Relaxed structures: CdSe

Films of CdSe with (001) faces were cut to different thicknesses. Each has the bulk's composition, and bare surfaces. The in-plane lattice was held at the bulk's, and all atoms relaxed.

The (001) surface of CdSe (Fm-3m), 8.5 Å film, relaxed in PBEsol (GPAW):
6
Lattice="3.9743 0 0 0 3.9743 0 0 0 18.6601" pbc="T T F"
Se 0 0 6.477
Cd 1.987 1.987 6.615
Cd 0 0 9.33
Se 1.987 1.987 9.33
Cd 1.987 1.987 12.045
Se 0 0 12.183

The (001) surface of CdSe (Fm-3m), 11.3 Å film, relaxed in PBEsol (GPAW):
8
Lattice="3.9743 0 0 0 3.9743 0 0 0 21.4901" pbc="T T F"
Se 0 0 6.42
Cd 1.987 1.987 6.704
Cd 0 0 9.189
Se 1.987 1.987 9.418
Se 0 0 12.072
Cd 1.987 1.987 12.301
Cd 0 0 14.786
Se 1.987 1.987 15.07

The (001) surface of CdSe (Fm-3m), 14.2 Å film, relaxed in PBEsol (GPAW):
10
Lattice="3.9743 0 0 0 3.9743 0 0 0 24.3201" pbc="T T F"
Se 0 0 6.457
Cd 1.987 1.987 6.667
Cd 0 0 9.255
Se 1.987 1.987 9.381
Se 0 0 12.16
Cd 1.987 1.987 12.16
Se 1.987 1.987 14.939
Cd 0 0 15.065
Cd 1.987 1.987 17.653
Se 0 0 17.863

The (001) surface of CdSe (Fm-3m), 17.0 Å film, relaxed in PBEsol (GPAW):
12
Lattice="3.9743 0 0 0 3.9743 0 0 0 27.1501" pbc="T T F"
Se 0 0 6.451
Cd 1.987 1.987 6.697
Cd 0 0 9.233
Se 1.987 1.987 9.412
Se 0 0 12.127
Cd 1.987 1.987 12.231
Cd 0 0 14.919
Se 1.987 1.987 15.023
Se 0 0 17.738
Cd 1.987 1.987 17.917
Cd 0 0 20.453
Se 1.987 1.987 20.699
